Relaxed structures: FePtNi6

Biaxial strain was applied to FePtNi6 in the (001) plane. Positive strain is tensile. The atoms and the rest of the lattice relaxed, so that the only stress is the imposed one.

FePtNi6 (P4/mmm), -1.5% biaxial strain in the (001) plane, spin-polarized, relaxed in PBEsol (VASP):
{"group": "P4/mmm", "cell": {"a": 3.498, "c": 7.185}, "sites": [["Fe", "1b", 0, 0, 0.5], ["Ni", "1c", 0.5, 0.5, 0], ["Ni", "1d", 0.5, 0.5, 0.5], ["Ni", "4i", 0, 0.5, 0.2608], ["Pt", "1a", 0, 0, 0]]}

FePtNi6 (P4/mmm), -3% biaxial strain in the (001) plane, spin-polarized, relaxed in PBEsol (VASP):
{"group": "P4/mmm", "cell": {"a": 3.444, "c": 7.306}, "sites": [["Fe", "1b", 0, 0, 0.5], ["Ni", "1c", 0.5, 0.5, 0], ["Ni", "1d", 0.5, 0.5, 0.5], ["Ni", "4i", 0, 0.5, 0.2606], ["Pt", "1a", 0, 0, 0]]}

FePtNi6 (P4/mmm), -4.5% biaxial strain in the (001) plane, spin-polarized, relaxed in PBEsol (VASP):
{"group": "P4/mmm", "cell": {"a": 3.391, "c": 7.427}, "sites": [["Fe", "1b", 0, 0, 0.5], ["Ni", "1c", 0.5, 0.5, 0], ["Ni", "1d", 0.5, 0.5, 0.5], ["Ni", "4i", 0, 0.5, 0.2605], ["Pt", "1a", 0, 0, 0]]}

FePtNi6 (P4/mmm), -4.5% biaxial strain in the (001) plane, other dimensions held, spin-polarized, relaxed in PBEsol (VASP):
{"group": "P4/mmm", "cell": {"a": 3.391, "c": 7.062}, "sites": [["Fe", "1b", 0, 0, 0.5], ["Ni", "1c", 0.5, 0.5, 0], ["Ni", "1d", 0.5, 0.5, 0.5], ["Ni", "4i", 0, 0.5, 0.2613], ["Pt", "1a", 0, 0, 0]]}
